Computed properties of Ta2W3Al2 (R-3m)

Ta2W3Al2 was modelled from Ta2W3Mo2 (R-3m) by replacing Mo by Al.

The geometry is from r2SCAN (our DFT code, 500 eV cutoff) under symmetry constraints. Values from the hybrid HSEsol+SOC (our DFT code), PBEsol (our DFT code) and the machine-learned potential PET-OMat-S follow a separate relaxation.

Computing times, on virtual CPUs of a shared AMD EPYC server
Method | k-points | One run
r2SCAN (our DFT code) | 11×11×11 | 84 s on 1 CPU
PBEsol (our DFT code) | 11×11×11 | 48 s on 1 CPU
SCAN+rVV10 (VASP) | 11×11×11 | not given
SCAN (VASP) | 11×11×11 | not given
HSEsol+SOC (our DFT code) | 9×9×9 | 3.7 min on 16 CPUs
PET-OMat-S | n/a | under 1 s on 1 CPU
One run is the wall time to compute the 7-atom cell from scratch, at fixed geometry with those k-points, plus any analysis of its bands, orbitals and charges, which differs between methods.

HSEsol+SOC tends to make a metal's bands too wide and its moments too large, so a GGA is often nearer to measurement. HSEsol is HSE06's screened hybrid on PBEsol in place of PBE. The density of states is a broadened average over interpolated bands, and can be 20% or more from the value at the Fermi level itself.

The crystal is trigonal (R-3m). Its primitive cell in POSCAR format:
Ta2W3Al2
1.0
-2.2683 3.9287 0
-2.2683 -3.9287 0
2.2683 -1.3096 6.3685
Al Ta W
2 2 3
Direct
0.5608 0.2804 0.8412
0.4392 0.7196 0.1588
0.853 0.4265 0.2795
0.147 0.5735 0.7205
0 0 0
0.2741 0.137 0.4111
0.7259 0.863 0.5889

Property | Method and value
Formation energy (eV/atom) | r2SCAN gives −0.018, PBEsol gives 0.011, PET-OMat-S gives 0.013
Volume per atom (Å³) | r2SCAN gives 16.21, HSEsol+SOC gives 15.93, PBEsol gives 16.00, PET-OMat-S gives 16.48
Bulk modulus (GPa) | r2SCAN gives 215, PBEsol gives 215, PET-OMat-S gives 197
Density of states at E_F (states/eV per atom) | r2SCAN gives 0.60, HSEsol+SOC gives 0.46, PBEsol gives 0.66
Shear modulus (GPa) | r2SCAN gives 45, PBEsol gives 48, PET-OMat-S gives 45
Debye temperature from elasticity (K) | r2SCAN gives 237, PBEsol gives 244, PET-OMat-S gives 237

It has no band gap in r2SCAN, and the states at the Fermi level are mainly W d and Ta d. It has none in HSEsol+SOC either.

At 0 K, PBEsol finds no imaginary vibration at the zone centre.